Computed properties of MnRu2PtNi4 (P4/mmm)

MnRu2PtNi4 was built from MnFe2PtNi4 (P4/mmm; itself made from NiFe by substitution) by replacing Fe by Ru.

The geometry is from PBEsol (VASP, 500 eV cutoff) under symmetry constraints. Values from the machine-learned potential MACE-MPA-0 follow a separate relaxation.

Computing times, on virtual CPUs of a shared AMD EPYC server
Method | k-points | One run
PBEsol (VASP) | 11×11×5 | not given
mBEEF (VASP) | 11×11×5 | not given
r2SCAN (our DFT code) | 11×11×5 | 2.4 min on 2 CPUs
MACE-MPA-0 | n/a | under 1 s on 1 CPU
One run is the wall time to compute the 8-atom cell from scratch, at fixed geometry with those k-points, plus any analysis of its bands, orbitals and charges, which differs between methods.

The formation energy's elemental references include antiferromagnetic fcc Mn. The anisotropy is the energy with the spins across an axis, as a mean over such directions, less that with them along it. Here that axis is the crystal's main axis of symmetry. It is the spin-orbit part alone, with no dipolar or shape energy, for a perfectly ordered crystal at 0 K, from the magnetic force theorem on a finer k-mesh than the one listed (in the first method, 18×18×9). In tests on 17 metals, PBEsol gave the measured sign for 16, but came within a factor of two for only 10. Bulk MnRu2PtNi4 was computed with parallel spins. At its relaxed geometry under PBEsol, one antiparallel start ends within 15 meV per magnetic atom, so the true order is left open.

Property | Method and value
Formation energy (eV/atom) | PBEsol gives 0.076, MACE-MPA-0 gives 0.055
Spin moment per atom (μB) | PBEsol gives 0.21
Volume per atom (Å³) | PBEsol gives 11.93, MACE-MPA-0 gives 12.67
Magnetocrystalline anisotropy (positive for an easy axis), in meV/atom | PBEsol gives 0.115

It has no band gap in PBEsol, and the states at the Fermi level are mainly Ni d and Ru d. r2SCAN in our DFT code disagrees on the spin moment per atom, giving 1.34 μB. The hybrid HSE06 in our DFT code has no result, as its electronic state failed the program's own checks.

At 0 K, PBEsol in our DFT code finds no imaginary vibration at the zone centre. In PBEsol it is unstable against its elements.

The crystal is tetragonal, P4/mmm (No. 123), with a = 3.649 Å, c = 7.166 Å. Its sites are Mn 1c (1/2, 1/2, 0); Ru 1a (0, 0, 0), 1b (0, 0, 1/2); Ni 4i (0, 1/2, 0.245); Pt 1d (1/2, 1/2, 1/2).